Relaxed structures: In3Ga3Al2N8

One point defect at a time was put into In3Ga3Al2N8: Ga vacancy (site 2 of 3); In vacancy (site 3 of 3). The perfect cell has 32 atoms. Its lattice was held, and the atoms relaxed.

In3Ga3Al2N8 (Cm), relaxed in PBE:
{"group": "Cm", "cell": {"a": 22.513, "b": 3.319, "c": 5.766, "beta": 104.82}, "sites": [["Al", "2a", 0.1262, 0.5, 0.9615], ["Al", "2a", 0.1276, 0, 0.4587], ["Ga", "2a", 0.2482, 0.5, 0.4135], ["Ga", "2a", 0.3708, 0, 0.6996], ["Ga", "2a", 0.3717, 0.5, 0.2099], ["In", "2a", 0.0017, 0, 0.6677], ["In", "2a", 0.2481, 0, 0.9145], ["In", "2a", 0.4992, 0, 0.1662], ["N", "2a", 0.0401, 0.5, 0.8771], ["N", "2a", 0.0409, 0, 0.3711], ["N", "2a", 0.1486, 0, 0.8151], ["N", "2a", 0.1556, 0.5, 0.3218], ["N", "2a", 0.28, 0, 0.5933], ["N", "2a", 0.2825, 0.5, 0.1375], ["N", "2a", 0.3981, 0, 0.0636], ["N", "2a", 0.4008, 0.5, 0.5687]]}

A neutral Ga vacancy (site 2 of 3) in In3Ga3Al2N8 (Cm), 32-atom cell, spin-polarized, relaxed in PBE:
31
Lattice="0 6.6385 0 1.4947 -3.3193 -5.5687 -9.7638 -1.6596 -5.6012" pbc="T T T"
In -8.49 -3.318 -10.236
In -8.502 -0.004 -10.24
N -6.393 -3.108 -9.835
N -6.401 -0.209 -9.837
Ga -6.075 -1.655 -8.56
N -4.24 -1.657 -7.947
N -3.959 1.659 -7.864
N -7.181 -1.659 -6.91
N -7.291 1.662 -6.723
Ga -3.952 -1.66 -6.035
Ga -3.96 1.661 -5.979
Ga -6.766 -0.006 -5.868
Ga -6.767 3.328 -5.865
N -2.021 -1.662 -5.508
N -2.008 1.66 -5.48
N -4.851 -0.008 -5.403
N -4.851 3.328 -5.401
Al -1.686 -0.006 -4.427
Al -1.679 3.323 -4.429
N 0.131 -0.005 -3.956
N 0.153 3.322 -3.953
In -4.759 0.022 -3.274
In -4.747 3.298 -3.271
N -2.648 0.004 -2.694
N -2.635 3.312 -2.694
In 0.453 -0.005 -1.867
In 0.457 3.322 -1.861
Al -2.42 1.656 -1.625
Al -2.447 4.98 -1.629
N -0.619 1.655 -1.139
N -0.636 4.982 -1.142

A neutral In vacancy (site 3 of 3) in In3Ga3Al2N8 (Cm), 32-atom cell, spin-polarized, relaxed in PBE:
31
Lattice="0 6.6385 0 1.4947 -3.3193 -5.5687 -9.7638 -1.6596 -5.6012" pbc="T T T"
In -8.504 -3.32 -10.229
In -8.499 0.002 -10.229
N -6.382 -3.32 -9.679
N -6.365 0.001 -9.677
Ga -6.064 -1.65 -8.565
Ga -6.062 1.649 -8.564
N -4.245 -1.733 -7.931
N -4.244 1.731 -7.931
N -7.196 -1.656 -6.895
N -7.198 1.656 -6.897
Ga -3.954 -1.632 -6.031
Ga -3.953 1.631 -6.031
Ga -6.807 0 -5.834
Ga -6.772 3.319 -5.821
N -2.024 -1.653 -5.509
N -2.023 1.653 -5.509
N -4.836 3.318 -5.546
N -4.869 0 -5.413
Al -1.715 3.319 -4.463
Al -1.673 0.001 -4.434
N 0.148 0.002 -3.953
N 0.12 3.318 -3.962
In -4.694 -0.001 -3.289
N -2.624 -0.001 -2.691
N -2.51 3.319 -2.656
In 0.458 0.002 -1.864
In 0.454 3.32 -1.866
Al -2.44 1.644 -1.619
Al -2.438 4.994 -1.618
N -0.623 1.66 -1.131
N -0.618 4.981 -1.129
